Computed properties of AgCrMn3O8 (C2/m)

This crystal was derived from LiCrMn3O8 (C2/m) by replacing Li by Ag.

Method
Structure relaxed by PBEsol in the program VASP. Also run on that structure: the hybrid HSE06 (VASP) and r2SCAN (VASP).

Computing times, on virtual CPUs of a shared server
Method | k-points | One run
PBEsol (VASP) | 6×6×5 | 3.9 min on 8 CPUs
r2SCAN (VASP) | 6×6×5 | 11 min on 8 CPUs
HSE06 (VASP) | 3×3×3 | 17 min on 16 CPUs
One run is the wall time to compute the 13-atom cell from scratch, at fixed geometry with those k-points, plus any analysis of its bands, orbitals and charges, which differs between methods.

The cell's proportions changed by 77% as it relaxed. The formation energy's elemental references include antiferromagnetic fcc Mn. Bulk AgCrMn3O8 was computed with one antiparallel order, which can lower its symmetry. At its relaxed geometry under PBEsol, the parallel order ends about 40 meV per magnetic atom higher, and no other order was tried.

Structure
The crystal is monoclinic (C2/m). Its primitive cell in POSCAR format:
AgCrMn3O8
1.0
4.7687 -2.8006 1.168
4.7376 2.8441 1.4513
-1.8271 0.2861 5.4048
Ag O Cr Mn
1 8 1 3
Direct
0 0 0.5
0.1911 0.6498 0.1751
0.6831 0.1584 0.1792
0.3133 0.3434 0.8299
0.8089 0.8409 0.8249
0.1911 0.1591 0.1751
0.6867 0.6566 0.1701
0.3169 0.8416 0.8208
0.8089 0.3502 0.8249
0 0 0
0.5 0.5 0
0 0.5 0
0.5 0 0

Mn has 6 O at 1.90 to 1.92 Å.

Properties
Band gap (eV): PBEsol gives 0.02, HSE06 gives 2.12, r2SCAN gives 0.73
Formation energy (eV/atom): PBEsol gives −1.587
Volume per atom (Å³): PBEsol gives 12.16
Harmonic-mean electron mass (m_e): r2SCAN gives 1.051
Harmonic-mean hole mass (m_e): r2SCAN gives 2.70

Local-orbital PBE in the program CP2K disagrees on the harmonic-mean electron mass, giving 2.245 m_e. The machine-learned potential PET-OMat-S has no result, as it relaxes the crystal to another structure.